Monoclinic MgGaSiN3 from first principles

This crystal was derived from ZnGaSiN3 (Cc; itself made from InAl2N3 by substitution) by replacing Zn by Mg.

How was it computed?
We optimised the atoms and lattice with plane-wave r2SCAN in VASP, keeping the symmetry. We then ran the hybrid HSE06 (VASP) on the result. For comparison we relaxed it with PBEsol (VASP).

Computing times, on virtual CPUs of a shared Intel Xeon server
Method | k-points | One run
r2SCAN (VASP) | 5×5×5 | 2.9 min on 4 CPUs
PBEsol (VASP) | 5×5×5 | 2.3 min on 1 CPU
DD-r2SCANH (VASP) | 3×3×3 | 4.2 min on 8 CPUs
HSE06 (VASP) | 3×3×3 | 7.7 min on 4 CPUs
HSE06+BSE (VASP) | 5×5×5 | 16 min on 16 CPUs
One run is the wall time to compute the 12-atom cell from scratch, at fixed geometry with those k-points, plus any analysis of its bands, orbitals and charges, which differs between methods. One run of DD-r2SCANH (VASP) leaves out the run for its permittivity. The time of a method with +BSE in its name includes its semilocal bands and screening, but not the run whose gap it borrows.

Optical values are for the mean permittivity over polarisations, from direct transitions, broadened by 0.1 eV or more, and lack excitons, local fields and phonons. They have a k-mesh of their own (8×8×8), which can leave them a few per cent off. For HSE06 they come from the transitions of r2SCAN, all moved by the difference between the direct gaps, which can jump by a few tenths of an eV where that gap changes its k-point or its bands. The onset of absorption is not the band gap. In tests on known crystals, it was typically 23% too low in PBEsol and 8% too low in r2SCAN, but 9% too high with the hybrid HSE06. In tests on transparent crystals, the index at 589 nm was typically 11% too high in PBEsol and 6% too high in r2SCAN, and 3 or 4% off with the hybrid HSE06.

Where are the atoms?
The crystal is monoclinic (Cc). Its primitive cell in fractional coordinates:
a, b, c = 5.491, 5.491, 4.988 Å; α, β, γ = 90.05°, 90.05°, 60.08°
N 0.7146 0.9757 0.1575
N 0.9783 0.3778 0.0991
N 0.3778 0.9783 0.5991
N 0.9757 0.7146 0.6575
N 0.3074 0.647 0.1188
N 0.647 0.3074 0.6188
Si 0.6714 0.9948 0.5113
Si 0.9948 0.6714 0.0113
Mg 0 0.3371 0.5184
Mg 0.3371 0 0.0184
Ga 0.3315 0.6645 0.5071
Ga 0.6645 0.3315 0.0071

Mg has 4 N at 2.07 to 2.13 Å; Ga has 4 N at 1.92 to 1.98 Å; Si has 4 N at 1.72 to 1.78 Å.

What does the calculation predict?
Property | r2SCAN | HSE06 | PBEsol
Band gap (eV) | 4.07 | 4.92 | 3.46
Formation energy (eV/atom) | −1.162 | n/a | −1.077
Volume per atom (Å³) | 10.86 | n/a | 10.89
Onset of strong absorption (10 per μm), in eV | 5.40 | 6.02 | 4.84
Reflectance at 589 nm (%) | 13.3 | 12.0 | 15.4
Refractive index at 589 nm | 2.15 | 2.06 | 2.30

In r2SCAN the gap is indirect; the valence edge is mainly N p; the conduction edge is mainly N s. Excitons were added by the Bethe-Salpeter equation (HSE06+BSE, in VASP), on r2SCAN bands moved rigidly to the gap of HSE06. The equation's k-mesh and limited bands can put its refractive index 5% off, or 10% near the absorption edge. HSE06's gap is often 1 to 3 eV too narrow in a wide-gap crystal, and about 1 eV in a thin film, which puts the excitons too low by as much, and an index up to 15% too high. In HSE06+BSE, the mean refractive index at 589 nm is 2.21.

What is known of its stability?
At 0 K, the machine-learned potential MACE-MPA-0 finds no imaginary vibration in a supercell of 24 atoms.